Relaxed structures: InSnBi

In InSnBi, every Bi atom was replaced by P, As or Sb. Each began in the structure of InSnBi, and the atoms and the lattice relaxed within its symmetry.

InSnBi (F-43m), relaxed in PBEsol+D3(BJ) (VASP):
{"group": "F-43m", "cell": {"a": 7.21}, "sites": [["Bi", "4b", 0, 0, 0.5], ["In", "4a", 0, 0, 0], ["Sn", "4c", 0.25, 0.25, 0.25]]}

InSnBi (F-43m), relaxed in MS2 (VASP):
{"group": "F-43m", "cell": {"a": 7.295}, "sites": [["Bi", "4b", 0, 0, 0.5], ["In", "4a", 0, 0, 0], ["Sn", "4c", 0.25, 0.25, 0.25]]}

InSnBi (F-43m), relaxed in MS-B86bl (VASP):
{"group": "F-43m", "cell": {"a": 7.374}, "sites": [["Bi", "4b", 0, 0, 0.5], ["In", "4a", 0, 0, 0], ["Sn", "4c", 0.25, 0.25, 0.25]]}

InSnBi (F-43m), relaxed in HSE06 (our DFT code):
{"group": "F-43m", "cell": {"a": 7.394}, "sites": [["Bi", "4b", 0, 0, 0.5], ["In", "4a", 0, 0, 0], ["Sn", "4c", 0.25, 0.25, 0.25]]}

InSnP (F-43m), unstable to distortion according to a learned potential, relaxed in PBEsol (GPAW):
{"group": "F-43m", "cell": {"a": 6.809}, "sites": [["In", "4a", 0, 0, 0], ["P", "4b", 0, 0, 0.5], ["Sn", "4c", 0.25, 0.25, 0.25]]}

InSnP (F-43m), unstable to distortion according to a learned potential, relaxed in PBEsol+D3(BJ) (VASP):
{"group": "F-43m", "cell": {"a": 6.736}, "sites": [["In", "4a", 0, 0, 0], ["P", "4b", 0, 0, 0.5], ["Sn", "4c", 0.25, 0.25, 0.25]]}

InSnP (F-43m), unstable to distortion according to a learned potential, relaxed in MS2 (VASP):
{"group": "F-43m", "cell": {"a": 6.835}, "sites": [["In", "4a", 0, 0, 0], ["P", "4b", 0, 0, 0.5], ["Sn", "4c", 0.25, 0.25, 0.25]]}

InSnP (F-43m), unstable to distortion according to a learned potential, relaxed in MS-B86bl (VASP):
{"group": "F-43m", "cell": {"a": 6.899}, "sites": [["In", "4a", 0, 0, 0], ["P", "4b", 0, 0, 0.5], ["Sn", "4c", 0.25, 0.25, 0.25]]}

InSnP (F-43m), unstable to distortion according to a learned potential, relaxed in HSE06 (our DFT code):
{"group": "F-43m", "cell": {"a": 6.898}, "sites": [["In", "4a", 0, 0, 0], ["P", "4b", 0, 0, 0.5], ["Sn", "4c", 0.25, 0.25, 0.25]]}

InSnP (F-43m), unstable to distortion according to a learned potential, relaxed in LDA (SIESTA):
{"group": "F-43m", "cell": {"a": 6.798}, "sites": [["In", "4a", 0, 0, 0], ["P", "4b", 0, 0, 0.5], ["Sn", "4c", 0.25, 0.25, 0.25]]}

InSnAs (F-43m), unstable to distortion according to a learned potential, relaxed in PBEsol (GPAW):
{"group": "F-43m", "cell": {"a": 6.928}, "sites": [["As", "4b", 0, 0, 0.5], ["In", "4a", 0, 0, 0], ["Sn", "4c", 0.25, 0.25, 0.25]]}

InSnAs (F-43m), unstable to distortion according to a learned potential, relaxed in PBEsol+D3(BJ) (VASP):
{"group": "F-43m", "cell": {"a": 6.85}, "sites": [["As", "4b", 0, 0, 0.5], ["In", "4a", 0, 0, 0], ["Sn", "4c", 0.25, 0.25, 0.25]]}

InSnAs (F-43m), unstable to distortion according to a learned potential, relaxed in MS2 (VASP):
{"group": "F-43m", "cell": {"a": 6.919}, "sites": [["As", "4b", 0, 0, 0.5], ["In", "4a", 0, 0, 0], ["Sn", "4c", 0.25, 0.25, 0.25]]}

InSnAs (F-43m), unstable to distortion according to a learned potential, relaxed in MS-B86bl (VASP):
{"group": "F-43m", "cell": {"a": 6.99}, "sites": [["As", "4b", 0, 0, 0.5], ["In", "4a", 0, 0, 0], ["Sn", "4c", 0.25, 0.25, 0.25]]}

InSnAs (F-43m), unstable to distortion according to a learned potential, relaxed in HSE06 (our DFT code):
{"group": "F-43m", "cell": {"a": 7.017}, "sites": [["As", "4b", 0, 0, 0.5], ["In", "4a", 0, 0, 0], ["Sn", "4c", 0.25, 0.25, 0.25]]}

InSnAs (F-43m), unstable to distortion according to a learned potential, relaxed in LDA (SIESTA):
{"group": "F-43m", "cell": {"a": 6.923}, "sites": [["As", "4b", 0, 0, 0.5], ["In", "4a", 0, 0, 0], ["Sn", "4c", 0.25, 0.25, 0.25]]}

InSnSb (F-43m), unstable to distortion according to a learned potential, relaxed in PBEsol (GPAW):
{"group": "F-43m", "cell": {"a": 7.192}, "sites": [["In", "4a", 0, 0, 0], ["Sb", "4b", 0, 0, 0.5], ["Sn", "4c", 0.25, 0.25, 0.25]]}

InSnSb (F-43m), unstable to distortion according to a learned potential, relaxed in PBEsol+D3(BJ) (VASP):
{"group": "F-43m", "cell": {"a": 7.107}, "sites": [["In", "4a", 0, 0, 0], ["Sb", "4b", 0, 0, 0.5], ["Sn", "4c", 0.25, 0.25, 0.25]]}

InSnSb (F-43m), unstable to distortion according to a learned potential, relaxed in MS2 (VASP):
{"group": "F-43m", "cell": {"a": 7.19}, "sites": [["In", "4a", 0, 0, 0], ["Sb", "4b", 0, 0, 0.5], ["Sn", "4c", 0.25, 0.25, 0.25]]}

InSnSb (F-43m), unstable to distortion according to a learned potential, relaxed in MS-B86bl (VASP):
{"group": "F-43m", "cell": {"a": 7.266}, "sites": [["In", "4a", 0, 0, 0], ["Sb", "4b", 0, 0, 0.5], ["Sn", "4c", 0.25, 0.25, 0.25]]}

InSnSb (F-43m), unstable to distortion according to a learned potential, relaxed in HSE06 (our DFT code):
{"group": "F-43m", "cell": {"a": 7.295}, "sites": [["In", "4a", 0, 0, 0], ["Sb", "4b", 0, 0, 0.5], ["Sn", "4c", 0.25, 0.25, 0.25]]}

InSnSb (F-43m), unstable to distortion according to a learned potential, relaxed in LDA (SIESTA):
{"group": "F-43m", "cell": {"a": 7.18}, "sites": [["In", "4a", 0, 0, 0], ["Sb", "4b", 0, 0, 0.5], ["Sn", "4c", 0.25, 0.25, 0.25]]}

InSnSb (F-43m), held on the lattice of InSnBi, relaxed in r2SCAN (our DFT code):
{"group": "F-43m", "cell": {"a": 7.392}, "sites": [["In", "4a", 0, 0, 0], ["Sb", "4b", 0, 0, 0.5], ["Sn", "4c", 0.25, 0.25, 0.25]]}

InSnSb (F-43m), held on the lattice of InSnBi, relaxed in PBEsol (GPAW):
{"group": "F-43m", "cell": {"a": 7.3}, "sites": [["In", "4a", 0, 0, 0], ["Sb", "4b", 0, 0, 0.5], ["Sn", "4c", 0.25, 0.25, 0.25]]}

InSnSb (F-43m), held on the lattice of InSnBi, relaxed in PBEsol+D3(BJ) (VASP):
{"group": "F-43m", "cell": {"a": 7.209}, "sites": [["In", "4a", 0, 0, 0], ["Sb", "4b", 0, 0, 0.5], ["Sn", "4c", 0.25, 0.25, 0.25]]}

InSnSb (F-43m), held on the lattice of InSnBi, relaxed in MS2 (VASP):
{"group": "F-43m", "cell": {"a": 7.295}, "sites": [["In", "4a", 0, 0, 0], ["Sb", "4b", 0, 0, 0.5], ["Sn", "4c", 0.25, 0.25, 0.25]]}

InSnSb (F-43m), held on the lattice of InSnBi, relaxed in MS-B86bl (VASP):
{"group": "F-43m", "cell": {"a": 7.375}, "sites": [["In", "4a", 0, 0, 0], ["Sb", "4b", 0, 0, 0.5], ["Sn", "4c", 0.25, 0.25, 0.25]]}

InSnSb (F-43m), held on the lattice of InSnBi, relaxed in HSE06 (our DFT code):
{"group": "F-43m", "cell": {"a": 7.394}, "sites": [["In", "4a", 0, 0, 0], ["Sb", "4b", 0, 0, 0.5], ["Sn", "4c", 0.25, 0.25, 0.25]]}

InSnSb (F-43m), held on the lattice of InSnBi, relaxed in LDA (SIESTA):
{"group": "F-43m", "cell": {"a": 7.276}, "sites": [["In", "4a", 0, 0, 0], ["Sb", "4b", 0, 0, 0.5], ["Sn", "4c", 0.25, 0.25, 0.25]]}
